Relaxed structures: Ag4SiO4

In Ag4SiO4, one Si atom in 4 was replaced by Cr, In or Sb. All runs used one cell of 36 atoms, in which the atoms and the lattice relaxed.

Ag4SiO4 (P42/n), relaxed in r2SCAN:
{"group": "P4_2/n", "origin": 2, "cell": {"a": 7.416, "c": 4.757}, "sites": [["Ag", "8g", 0.0735, 0.6388, 0.292], ["O", "8g", 0.0794, 0.1872, 0.4453], ["Si", "2a", 0.25, 0.25, 0.25]]}

Ag4SiO4 (P42/n), relaxed in PBEsol:
{"group": "P4_2/n", "origin": 2, "cell": {"a": 7.394, "c": 4.645}, "sites": [["Ag", "8g", 0.0786, 0.6399, 0.2952], ["O", "8g", 0.0781, 0.1849, 0.45], ["Si", "2a", 0.25, 0.25, 0.25]]}

Ag4SiO4 (P42/n), relaxed in r2SCAN+rVV10:
{"group": "P4_2/n", "origin": 2, "cell": {"a": 7.418, "c": 4.636}, "sites": [["Ag", "8g", 0.0768, 0.6409, 0.2913], ["O", "8g", 0.0808, 0.184, 0.4497], ["Si", "2a", 0.25, 0.25, 0.25]]}

Cr substituting for Si in Ag4SiO4 (P42/n), 1 in 4, spin-polarized, relaxed in r2SCAN:
{"group": "I-4", "cell": {"a": 10.56, "c": 9.459}, "sites": [["Ag", "8g", 0.105, 0.7145, 0.9788], ["Ag", "8g", 0.1072, 0.2201, 0.2734], ["Ag", "8g", 0.1078, 0.2191, 0.769], ["Ag", "8g", 0.1079, 0.7192, 0.4795], ["Cr", "2a", 0, 0, 0], ["O", "8g", 0.0517, 0.3834, 0.6518], ["O", "8g", 0.0545, 0.8845, 0.5984], ["O", "8g", 0.0552, 0.873, 0.1049], ["O", "8g", 0.0563, 0.385, 0.1525], ["Si", "2b", 0, 0, 0.5], ["Si", "2c", 0, 0.5, 0.25], ["Si", "2d", 0, 0.5, 0.75]]}

Cr substituting for Si in Ag4SiO4 (P42/n), 1 in 4, spin-polarized, relaxed in PBEsol:
{"group": "I-4", "cell": {"a": 10.542, "c": 9.17}, "sites": [["Ag", "8g", 0.1095, 0.7171, 0.9773], ["Ag", "8g", 0.1109, 0.2217, 0.2747], ["Ag", "8g", 0.1124, 0.2204, 0.7703], ["Ag", "8g", 0.1128, 0.7202, 0.4794], ["Cr", "2a", 0, 0, 0], ["O", "8g", 0.0499, 0.3812, 0.6486], ["O", "8g", 0.0527, 0.8732, 0.1061], ["O", "8g", 0.0527, 0.8825, 0.6018], ["O", "8g", 0.0536, 0.3823, 0.1494], ["Si", "2b", 0, 0, 0.5], ["Si", "2c", 0, 0.5, 0.25], ["Si", "2d", 0, 0.5, 0.75]]}

Cr substituting for Si in Ag4SiO4 (P42/n), 1 in 4, spin-polarized, relaxed in r2SCAN+rVV10:
{"group": "I-4", "cell": {"a": 10.571, "c": 9.2}, "sites": [["Ag", "8g", 0.1075, 0.7153, 0.9788], ["Ag", "8g", 0.1098, 0.2196, 0.7687], ["Ag", "8g", 0.1101, 0.2207, 0.2729], ["Ag", "8g", 0.1111, 0.7198, 0.4801], ["Cr", "2a", 0, 0, 0], ["O", "8g", 0.049, 0.3823, 0.6494], ["O", "8g", 0.0521, 0.8837, 0.6009], ["O", "8g", 0.0529, 0.8724, 0.1072], ["O", "8g", 0.0538, 0.384, 0.15], ["Si", "2b", 0, 0, 0.5], ["Si", "2c", 0, 0.5, 0.25], ["Si", "2d", 0, 0.5, 0.75]]}

Cr substituting for Si in Ag4SiO4 (P42/n), 1 in 4, spin-polarized, relaxed in HSE06:
{"group": "I-4", "cell": {"a": 10.484, "c": 10.037}, "sites": [["Ag", "8g", 0.0967, 0.7111, 0.9799], ["Ag", "8g", 0.0977, 0.716, 0.4792], ["Ag", "8g", 0.098, 0.2165, 0.2723], ["Ag", "8g", 0.0989, 0.2163, 0.7688], ["Cr", "2a", 0, 0, 0], ["O", "8g", 0.0585, 0.3856, 0.6573], ["O", "8g", 0.0606, 0.8862, 0.5925], ["O", "8g", 0.0619, 0.8751, 0.0991], ["O", "8g", 0.0624, 0.3869, 0.1581], ["Si", "2b", 0, 0, 0.5], ["Si", "2c", 0, 0.5, 0.25], ["Si", "2d", 0, 0.5, 0.75]]}

In substituting for Si in Ag4SiO4 (P42/n), 1 in 4, relaxed in r2SCAN:
{"group": "I-4", "cell": {"a": 10.746, "c": 9.28}, "sites": [["Ag", "8g", 0.1013, 0.2219, 0.2724], ["Ag", "8g", 0.1073, 0.7035, 0.9819], ["Ag", "8g", 0.1113, 0.7249, 0.4786], ["Ag", "8g", 0.1115, 0.2271, 0.7674], ["In", "2a", 0, 0, 0], ["O", "8g", 0.0446, 0.3827, 0.6505], ["O", "8g", 0.0566, 0.8876, 0.6002], ["O", "8g", 0.0608, 0.3892, 0.1512], ["O", "8g", 0.0669, 0.8525, 0.117], ["Si", "2b", 0, 0, 0.5], ["Si", "2c", 0, 0.5, 0.25], ["Si", "2d", 0, 0.5, 0.75]]}

In substituting for Si in Ag4SiO4 (P42/n), 1 in 4, relaxed in PBEsol:
{"group": "I-4", "cell": {"a": 10.692, "c": 9.12}, "sites": [["Ag", "8g", 0.1035, 0.2228, 0.2737], ["Ag", "8g", 0.1097, 0.7049, 0.9808], ["Ag", "8g", 0.1137, 0.2281, 0.7689], ["Ag", "8g", 0.115, 0.7263, 0.4775], ["In", "2a", 0, 0, 0], ["O", "8g", 0.0445, 0.3807, 0.649], ["O", "8g", 0.0561, 0.8858, 0.6024], ["O", "8g", 0.0605, 0.3873, 0.1494], ["O", "8g", 0.0661, 0.8508, 0.119], ["Si", "2b", 0, 0, 0.5], ["Si", "2c", 0, 0.5, 0.25], ["Si", "2d", 0, 0.5, 0.75]]}

In substituting for Si in Ag4SiO4 (P42/n), 1 in 4, relaxed in r2SCAN+rVV10:
{"group": "I-4", "cell": {"a": 10.761, "c": 9.014}, "sites": [["Ag", "8g", 0.1042, 0.2222, 0.2717], ["Ag", "8g", 0.1088, 0.7036, 0.9814], ["Ag", "8g", 0.1117, 0.2272, 0.7671], ["Ag", "8g", 0.1156, 0.726, 0.4791], ["In", "2a", 0, 0, 0], ["O", "8g", 0.0415, 0.3814, 0.6484], ["O", "8g", 0.0542, 0.8868, 0.6032], ["O", "8g", 0.059, 0.3885, 0.1487], ["O", "8g", 0.0653, 0.8517, 0.1189], ["Si", "2b", 0, 0, 0.5], ["Si", "2c", 0, 0.5, 0.25], ["Si", "2d", 0, 0.5, 0.75]]}

Sb substituting for Si in Ag4SiO4 (P42/n), 1 in 4, relaxed in r2SCAN:
{"group": "I-4", "cell": {"a": 10.735, "c": 9.403}, "sites": [["Ag", "8g", 0.1066, 0.223, 0.2757], ["Ag", "8g", 0.1076, 0.6998, 0.986], ["Ag", "8g", 0.1093, 0.7222, 0.4793], ["Ag", "8g", 0.115, 0.2227, 0.7565], ["O", "8g", 0.041, 0.3826, 0.6497], ["O", "8g", 0.0559, 0.8869, 0.5991], ["O", "8g", 0.0583, 0.3872, 0.1526], ["O", "8g", 0.0625, 0.863, 0.1102], ["Sb", "2a", 0, 0, 0], ["Si", "2b", 0, 0, 0.5], ["Si", "2c", 0, 0.5, 0.25], ["Si", "2d", 0, 0.5, 0.75]]}

Sb substituting for Si in Ag4SiO4 (P42/n), 1 in 4, relaxed in PBEsol:
{"group": "I-4", "cell": {"a": 10.685, "c": 9.217}, "sites": [["Ag", "8g", 0.1071, 0.2235, 0.2761], ["Ag", "8g", 0.1114, 0.7022, 0.9843], ["Ag", "8g", 0.1126, 0.724, 0.478], ["Ag", "8g", 0.1178, 0.2261, 0.7605], ["O", "8g", 0.0417, 0.3811, 0.6478], ["O", "8g", 0.0558, 0.8852, 0.6013], ["O", "8g", 0.0585, 0.3856, 0.1504], ["O", "8g", 0.0637, 0.8595, 0.1135], ["Sb", "2a", 0, 0, 0], ["Si", "2b", 0, 0, 0.5], ["Si", "2c", 0, 0.5, 0.25], ["Si", "2d", 0, 0.5, 0.75]]}

Sb substituting for Si in Ag4SiO4 (P42/n), 1 in 4, relaxed in r2SCAN+rVV10:
{"group": "I-4", "cell": {"a": 10.764, "c": 9.095}, "sites": [["Ag", "8g", 0.1096, 0.7009, 0.9846], ["Ag", "8g", 0.1098, 0.223, 0.2743], ["Ag", "8g", 0.1137, 0.7229, 0.4807], ["Ag", "8g", 0.1167, 0.224, 0.757], ["O", "8g", 0.0375, 0.3814, 0.6474], ["O", "8g", 0.0529, 0.8861, 0.6024], ["O", "8g", 0.0559, 0.3863, 0.1498], ["O", "8g", 0.0604, 0.8621, 0.1122], ["Sb", "2a", 0, 0, 0], ["Si", "2b", 0, 0, 0.5], ["Si", "2c", 0, 0.5, 0.25], ["Si", "2d", 0, 0.5, 0.75]]}
